Relaxed structures: La3PSe2

Films of La3PSe2 with (001) faces were cut to different thicknesses. Each has the bulk's composition, and bare surfaces. Indices refer to the conventional cell of the ordered crystal (Immm). On the cubic axes of the simpler crystal in which P and Se aren't told apart, (001) is of the type {110}. The in-plane lattice was held at the bulk's, and all atoms relaxed.

La3PSe2 (Immm), relaxed in r2SCAN+SOC:
{"group": "Immm", "cell": {"a": 4.293, "b": 6.082, "c": 12.989}, "sites": [["La", "2a", 0, 0, 0], ["La", "4i", 0, 0, 0.3435], ["P", "2d", 0, 0.5, 0], ["Se", "4j", 0, 0.5, 0.3311]]}

The (001) surface of La3PSe2 (Immm), 6.4 Å film, relaxed in r2SCAN:
6
Lattice="4.2929 0 0 0 6.0825 0 0 0 17.3182" pbc="T T F"
Se 0 3.041 6.454
La 0 0 6.754
P 2.146 0 8.659
La 2.146 3.041 8.659
La 0 0 10.565
Se 0 3.041 10.864

The (001) surface of La3PSe2 (Immm), 6.4 Å film, relaxed in PBEsol:
6
Lattice="4.2356 0 0 0 5.9969 0 0 0 17.3182" pbc="T T F"
Se 0 2.998 6.477
La 0 0 6.768
P 2.118 0 8.659
La 2.118 2.998 8.659
La 0 0 10.551
Se 0 2.998 10.841

The (001) surface of La3PSe2 (Immm), 6.4 Å film, relaxed in r2SCAN+SOC:
6
Lattice="4.2926 0 0 0 6.0821 0 0 0 17.3182" pbc="T T F"
Se 0 3.041 6.454
La 0 0 6.754
P 2.146 0 8.659
La 2.146 3.041 8.659
La 0 0 10.565
Se 0 3.041 10.864

The (001) surface of La3PSe2 (Immm), 12.8 Å film, relaxed in r2SCAN:
12
Lattice="4.2929 0 0 0 6.0825 0 0 0 23.7125" pbc="T T F"
Se 0 3.041 6.393
La 0 0 6.72
P 2.146 0 8.602
La 2.146 3.041 8.555
La 0 0 10.648
Se 0 3.041 10.789
Se 2.146 0 12.923
La 2.146 3.041 13.064
P 0 3.041 15.111
La 0 0 15.157
La 2.146 3.041 16.993
Se 2.146 0 17.32

The (001) surface of La3PSe2 (Immm), 12.8 Å film, relaxed in PBEsol:
12
Lattice="4.2356 0 0 0 5.9969 0 0 0 23.7125" pbc="T T F"
Se 0 2.998 6.469
La 0 0 6.787
La 2.118 2.998 8.62
P 2.118 0 8.653
La 0 0 10.689
Se 0 2.998 10.806
Se 2.118 0 12.907
La 2.118 2.998 13.023
La 0 0 15.092
P 0 2.998 15.06
La 2.118 2.998 16.925
Se 2.118 0 17.243

The (001) surface of La3PSe2 (Immm), 12.8 Å film, relaxed in r2SCAN+SOC:
12
Lattice="4.2926 0 0 0 6.0821 0 0 0 23.7125" pbc="T T F"
Se 0 3.041 6.392
La 0 0 6.72
P 2.146 0 8.602
La 2.146 3.041 8.555
La 0 0 10.648
Se 0 3.041 10.789
Se 2.146 0 12.923
La 2.146 3.041 13.064
P 0 3.041 15.11
La 0 0 15.157
La 2.146 3.041 16.993
Se 2.146 0 17.32

The (001) surface of La3PSe2 (Immm), 19.2 Å film, relaxed in r2SCAN:
18
Lattice="4.2929 0 0 0 6.0825 0 0 0 30.1067" pbc="T T F"
Se 0 3.041 6.342
La 0 0 6.673
P 2.146 0 8.543
La 2.146 3.041 8.5
La 0 0 10.593
Se 0 3.041 10.743
Se 2.146 0 12.864
La 2.146 3.041 13.013
La 0 0 15.053
P 0 3.041 15.053
La 2.146 3.041 17.093
Se 2.146 0 17.243
Se 0 3.041 19.364
La 0 0 19.514
P 2.146 0 21.563
La 2.146 3.041 21.607
La 0 0 23.434
Se 0 3.041 23.765

The (001) surface of La3PSe2 (Immm), 19.2 Å film, relaxed in PBEsol:
18
Lattice="4.2356 0 0 0 5.9969 0 0 0 30.1067" pbc="T T F"
Se 0 2.998 6.471
La 0 0 6.79
P 2.118 0 8.645
La 2.118 2.998 8.614
La 0 0 10.682
Se 0 2.998 10.81
Se 2.118 0 12.901
La 2.118 2.998 13.028
La 0 0 15.053
P 0 2.998 15.053
La 2.118 2.998 17.079
Se 2.118 0 17.206
Se 0 2.998 19.297
La 0 0 19.425
P 2.118 0 21.462
La 2.118 2.998 21.493
La 0 0 23.317
Se 0 2.998 23.636

The (001) surface of La3PSe2 (Immm), 19.2 Å film, relaxed in r2SCAN+SOC:
18
Lattice="4.2926 0 0 0 6.0821 0 0 0 30.1067" pbc="T T F"
Se 0 3.041 6.342
La 0 0 6.673
P 2.146 0 8.544
La 2.146 3.041 8.5
La 0 0 10.593
Se 0 3.041 10.744
Se 2.146 0 12.864
La 2.146 3.041 13.014
La 0 0 15.053
P 0 3.041 15.053
La 2.146 3.041 17.093
Se 2.146 0 17.243
Se 0 3.041 19.363
La 0 0 19.513
P 2.146 0 21.562
La 2.146 3.041 21.607
La 0 0 23.433
Se 0 3.041 23.765
